Relaxed structures: WMoTe4

One point defect at a time was put into WMoTe4: Te vacancy (next to 3 Mo); Mo-on-Te antisite (next to 3 Mo). The perfect cell has 24 atoms. Its lattice was held, and the atoms relaxed.

A neutral Mo-on-Te antisite (next to 3 Mo) in WMoTe4 (P-6m2), 24-atom cell, relaxed in rev-vdW-DF2 (VASP):
{"group": "P3m1", "cell": {"a": 7.07, "c": 14.088}, "sites": [["Mo", "1a", 0, 0, 0.6155], ["Mo", "1c", "2/3", "1/3", 0.5051], ["Mo", "3d", 0.1556, 0.3112, 0.5063], ["Te", "1a", 0, 0, 0.3631], ["Te", "1c", "2/3", "1/3", 0.1277], ["Te", "1c", "2/3", "1/3", 0.8676], ["Te", "3d", 0.0009, 0.5005, 0.6327], ["Te", "3d", 0.1652, 0.3305, 0.8689], ["Te", "3d", 0.1677, 0.3354, 0.1276], ["Te", "3d", 0.5009, 0.0017, 0.3744], ["W", "1a", 0, 0, 0.9996], ["W", "3d", 0.5007, 0.0015, 0.9974]]}
